Cubic Ba2InAsO6 from first principles

Ba2InAsO6 was derived from Ba2InSbO6 (Fm-3m) by replacing Sb by As.

How was it computed?
Structure relaxed by r2SCAN in our DFT code. Relaxed separately: the hybrid HSE06 (our DFT code), PBEsol (our DFT code) and the hybrid HISS+SOC (our DFT code).

Computing times, on virtual CPUs of a shared AMD EPYC server
Method | k-points | One run
r2SCAN (our DFT code) | 6×6×6 | 24 s on 1 CPU
r2SCAN (VASP) | 6×6×6 | not given
PBEsol (our DFT code) | 6×6×6 | 18 s on 1 CPU
OFR2 (VASP) | 6×6×6 | not given
LAK (VASP) | 6×6×6 | not given
HSE06 (our DFT code) | 3×3×3 | 25 s on 1 CPU
HISS+SOC (our DFT code) | 3×3×3 | 81 s on 2 CPUs
One run is the wall time to compute the 10-atom cell from scratch, at fixed geometry with those k-points, plus any analysis of its bands, orbitals and charges, which differs between methods. Semilocal runs correct the energies, forces and stresses of HSE06 (our DFT code) and HISS+SOC (our DFT code) for a coarse k-mesh, and a single run's time leaves them out.

HISS is a doubly range-separated hybrid on PBE, with exact exchange only at middle range. The HSE06 k-mesh is coarse, which can put its gap about 0.1 eV off.

Where are the atoms?
The crystal is cubic (Fm-3m). Its primitive cell in extended XYZ format, in Å:
10
Lattice="0 4.0377 4.0377 4.0377 0 4.0377 4.0377 4.0377 0" pbc="T T T"
O 2.171 4.038 4.038
O 5.904 4.038 4.038
O 4.038 2.171 4.038
O 4.038 5.904 4.038
O 4.038 4.038 2.171
O 4.038 4.038 5.904
In 0 0 0
As 4.038 4.038 4.038
Ba 2.019 2.019 2.019
Ba 6.057 6.057 6.057

In has 6 O at 2.17 Å; As has 6 O at 1.87 Å.

What does the calculation predict?
Property | r2SCAN | HSE06 | PBEsol | HISS+SOC
Band gap (eV) | 0.64 | 1.77 | 0.04 | 3.02
Formation energy (eV/atom) | −2.271 | −2.083 | −2.132 | n/a
Volume per atom (Å³) | 13.17 | 13.05 | 13.05 | 12.82
Bulk modulus (GPa) | n/a | n/a | 148 | n/a
Harmonic-mean electron mass (m_e) | 0.158 | 0.194 | n/a | 0.234
Shear modulus (GPa) | n/a | n/a | 91 | n/a
Debye temperature from elasticity (K) | n/a | n/a | 501 | n/a
Highest TO phonon at Γ (cm⁻¹) | 720 | n/a | 708 | n/a

In r2SCAN the gap is direct; the valence edge is mainly O p; the conduction edge is mainly In s and As s. The cohesive energies that follow leave out zero-point motion and spin-orbit coupling. Auxiliary-field quantum Monte Carlo (AFQMC, in our DFT code with VASP) gives a cohesive energy of 4.92 ± 0.09 eV/atom at the r2SCAN geometry, while PBEsol gives 5.19, r2SCAN gives 4.89, Hartree-Fock gives 2.67 and the RPA on Hartree-Fock's orbitals gives 4.44.

What is known of its stability?
At 0 K, r2SCAN finds no imaginary vibration at the zone centre.